Relaxed structures: V3Pd

In V3Pd, one V atom in 24 was replaced by Ni, Ga or Re. All runs used one cell of 32 atoms, in which the atoms and the lattice relaxed.

Ni substituting for V in V3Pd (Pm-3n), 1 in 24, relaxed in r2SCAN:
{"group": "I-4m2", "cell": {"a": 9.52, "c": 9.575}, "sites": [["Ni", "2d", 0, 0.5, 0.75], ["Pd", "8i", 0, 0.2474, 0.3761], ["Pd", "8i", 0, 0.2497, 0.8773], ["V", "2a", 0, 0, 0], ["V", "2b", 0, 0, 0.5], ["V", "2c", 0, 0.5, 0.25], ["V", "4e", 0, 0, 0.2499], ["V", "4f", 0, 0.5, 0.0077], ["V", "16j", 0.1229, 0.253, 0.628], ["V", "16j", 0.1267, 0.2516, 0.1272]]}

Ni substituting for V in V3Pd (Pm-3n), 1 in 24, relaxed in PBEsol:
{"group": "I-4m2", "cell": {"a": 9.462, "c": 9.512}, "sites": [["Ni", "2d", 0, 0.5, 0.75], ["Pd", "8i", 0, 0.2469, 0.3757], ["Pd", "8i", 0, 0.2494, 0.8771], ["V", "2a", 0, 0, 0], ["V", "2b", 0, 0, 0.5], ["V", "2c", 0, 0.5, 0.25], ["V", "4e", 0, 0, 0.2497], ["V", "4f", 0, 0.5, 0.0078], ["V", "16j", 0.123, 0.2535, 0.6278], ["V", "16j", 0.1268, 0.2519, 0.127]]}

Ni substituting for V in V3Pd (Pm-3n), 1 in 24, relaxed in HSE06:
{"group": "I-4m2", "cell": {"a": 9.461, "c": 9.558}, "sites": [["Ni", "2d", 0, 0.5, 0.75], ["Pd", "8i", 0, 0.2471, 0.3775], ["Pd", "8i", 0, 0.2504, 0.8798], ["V", "2a", 0, 0, 0], ["V", "2b", 0, 0, 0.5], ["V", "2c", 0, 0.5, 0.25], ["V", "4e", 0, 0, 0.2499], ["V", "4f", 0, 0.5, 0.0125], ["V", "16j", 0.1202, 0.2535, 0.6295], ["V", "16j", 0.1273, 0.2513, 0.1286]]}

Ga substituting for V in V3Pd (Pm-3n), 1 in 24, relaxed in r2SCAN:
{"group": "I-4m2", "cell": {"a": 9.542, "c": 9.615}, "sites": [["Ga", "2d", 0, 0.5, 0.75], ["Pd", "8i", 0, 0.2473, 0.3731], ["Pd", "8i", 0, 0.2493, 0.8737], ["V", "2a", 0, 0, 0], ["V", "2b", 0, 0, 0.5], ["V", "2c", 0, 0.5, 0.25], ["V", "4e", 0, 0, 0.2504], ["V", "4f", 0, 0.5, 0.0157], ["V", "16j", 0.1245, 0.251, 0.625], ["V", "16j", 0.1259, 0.2512, 0.1245]]}

Ga substituting for V in V3Pd (Pm-3n), 1 in 24, relaxed in PBEsol:
{"group": "I-4m2", "cell": {"a": 9.485, "c": 9.551}, "sites": [["Ga", "2d", 0, 0.5, 0.75], ["Pd", "8i", 0, 0.2472, 0.3731], ["Pd", "8i", 0, 0.2495, 0.8739], ["V", "2a", 0, 0, 0], ["V", "2b", 0, 0, 0.5], ["V", "2c", 0, 0.5, 0.25], ["V", "4e", 0, 0, 0.2501], ["V", "4f", 0, 0.5, 0.0156], ["V", "16j", 0.1244, 0.2508, 0.6248], ["V", "16j", 0.1261, 0.2511, 0.1246]]}

Ga substituting for V in V3Pd (Pm-3n), 1 in 24, relaxed in HSE06:
{"group": "I-4m2", "cell": {"a": 9.501, "c": 9.573}, "sites": [["Ga", "2d", 0, 0.5, 0.75], ["Pd", "8i", 0, 0.2475, 0.3739], ["Pd", "8i", 0, 0.2499, 0.8743], ["V", "2a", 0, 0, 0], ["V", "2b", 0, 0, 0.5], ["V", "2c", 0, 0.5, 0.25], ["V", "4e", 0, 0, 0.2514], ["V", "4f", 0, 0.5, 0.0197], ["V", "16j", 0.1241, 0.251, 0.6256], ["V", "16j", 0.1263, 0.2504, 0.1248]]}

Re substituting for V in V3Pd (Pm-3n), 1 in 24, relaxed in r2SCAN:
{"group": "I-4m2", "cell": {"a": 9.563, "c": 9.584}, "sites": [["Pd", "8i", 0, 0.2447, 0.8809], ["Pd", "8i", 0, 0.2484, 0.3776], ["Re", "2d", 0, 0.5, 0.75], ["V", "2a", 0, 0, 0], ["V", "2b", 0, 0, 0.5], ["V", "2c", 0, 0.5, 0.25], ["V", "4e", 0, 0, 0.2508], ["V", "4f", 0, 0.5, 0.0029], ["V", "16j", 0.1241, 0.2529, 0.6279], ["V", "16j", 0.1261, 0.252, 0.1279]]}

Re substituting for V in V3Pd (Pm-3n), 1 in 24, relaxed in PBEsol:
{"group": "I-4m2", "cell": {"a": 9.502, "c": 9.528}, "sites": [["Pd", "8i", 0, 0.2446, 0.8804], ["Pd", "8i", 0, 0.2481, 0.377], ["Re", "2d", 0, 0.5, 0.75], ["V", "2a", 0, 0, 0], ["V", "2b", 0, 0, 0.5], ["V", "2c", 0, 0.5, 0.25], ["V", "4e", 0, 0, 0.2506], ["V", "4f", 0, 0.5, 0.0035], ["V", "16j", 0.1243, 0.253, 0.6275], ["V", "16j", 0.1258, 0.252, 0.1277]]}

Re substituting for V in V3Pd (Pm-3n), 1 in 24, relaxed in HSE06:
{"group": "I-4m2", "cell": {"a": 9.51, "c": 9.559}, "sites": [["Pd", "8i", 0, 0.2452, 0.8837], ["Pd", "8i", 0, 0.249, 0.3802], ["Re", "2d", 0, 0.5, 0.75], ["V", "2a", 0, 0, 0], ["V", "2b", 0, 0, 0.5], ["V", "2c", 0, 0.5, 0.25], ["V", "4e", 0, 0, 0.2514], ["V", "4f", 0, 0.5, 0.0062], ["V", "16j", 0.1215, 0.2521, 0.6298], ["V", "16j", 0.1267, 0.2521, 0.1296]]}
